Computed properties of Ca2SbH (P4/nmm)

The starting structure is a calculated one, made by putting other elements into a structure from the Materials Project or the Crystallography Open Database and relaxing it with the learned potential PET-OMat.

Method
Structure relaxed by PBEsol in the program Quantum ESPRESSO. Also run on that structure: the hybrid HSE06 (VASP).

Computing times, on virtual CPUs of a shared Intel Xeon server
Method | k-points | One run
PBEsol (Quantum ESPRESSO) | 8×8×5 | 3.1 min on 2 CPUs
r2SCAN (VASP) | 8×8×5 | not given
TASK (VASP) | 8×8×5 | not given
HSE06 (VASP) | 8×8×6 | not given
HSE12 (VASP) | 5×5×3 | not given
One run is the wall time to compute the 8-atom cell from scratch, at fixed geometry with those k-points, plus any analysis of its bands, orbitals and charges, which differs between methods. HSE06 (VASP) takes its exact exchange from every second k-point along each axis.

Spin-orbit coupling is left out of the gap, though the crystal holds Sb. A mobility here is the drift mobility that phonons alone allow, with no impurities, defects or alloy disorder; a Hall mobility can be 0.6 to 2 times that. It is from the Boltzmann equation at its own method's geometry, with bands fitted to a separate HSE06 run and spin–orbit coupling added. The phonons and couplings are PBEsol's, as the program for them takes no meta-GGA. The phonons are adjusted to match the speeds of sound and zone-centre vibrations of that method, and PBEsol's permittivity is lowered by a rule tuned to measured ones. In tests with r2SCAN the mobility was 0.7 to 1.2 times the highest measured one for the purest crystals (Si, Ge, GaAs and InP). Across 33 crystals this ratio was typically 1.3, as it was with PBEsol, and between 0.8 and 5 in four cases out of five. A change of under about 10% can be numerical.

Structure
The crystal is tetragonal (P4/nmm). Its primitive cell in extended XYZ format, in Å:
8
Lattice="4.5367 0 0 0 4.5367 0 0 0 8.5557" pbc="T T T"
H 2.268 0 0.725
H 0 2.268 7.831
Ca 0 0 0
Ca 2.268 2.268 0
Ca 2.268 0 2.998
Ca 0 2.268 5.558
Sb 2.268 0 6.181
Sb 0 2.268 2.375

Stability
At 0 K, PBEsol finds no imaginary vibration at the zone centre.

Properties
Property | PBEsol | HSE06
Band gap (eV) | 0.33 | 0.99
Formation energy (eV/atom) | −0.942 | n/a
Volume per atom (Å³) | 22.01 | n/a
Electron mobility at 300 K (mean over directions), in cm²/(V s) | 103.8 | n/a

In PBEsol the gap is indirect; the valence edge is mainly Sb p; the conduction edge is mainly Ca d. TASK in the program VASP disagrees on the band gap, giving 1.48 eV.